Relaxed structures: YNbO4

In YNbO4, every O atom was replaced by S or Se. Each began in the structure of YNbO4, and the atoms and the lattice relaxed within its symmetry.

YNbO4 (I41/a), relaxed in TM (VASP):
{"group": "I4_1/a", "origin": 2, "cell": {"a": 5.195, "c": 10.959}, "sites": [["Nb", "4a", 0, 0.25, 0.125], ["O", "16f", 0.1794, 0.4995, 0.2157], ["Y", "4b", 0, 0.25, 0.625]]}

YNbS4 (I41/a), unstable to distortion according to a learned potential, relaxed in r2SCAN (our DFT code):
{"group": "I4_1/a", "origin": 2, "cell": {"a": 6.291, "c": 13.913}, "sites": [["Nb", "4a", 0, 0.25, 0.125], ["S", "16f", 0.1614, 0.0197, 0.7908], ["Y", "4b", 0, 0.25, 0.625]]}

YNbS4 (I41/a), unstable to distortion according to a learned potential, relaxed in TM (VASP):
{"group": "I4_1/a", "origin": 2, "cell": {"a": 6.258, "c": 13.792}, "sites": [["Nb", "4a", 0, 0.25, 0.125], ["S", "16f", 0.1635, 0.0192, 0.7895], ["Y", "4b", 0, 0.25, 0.625]]}
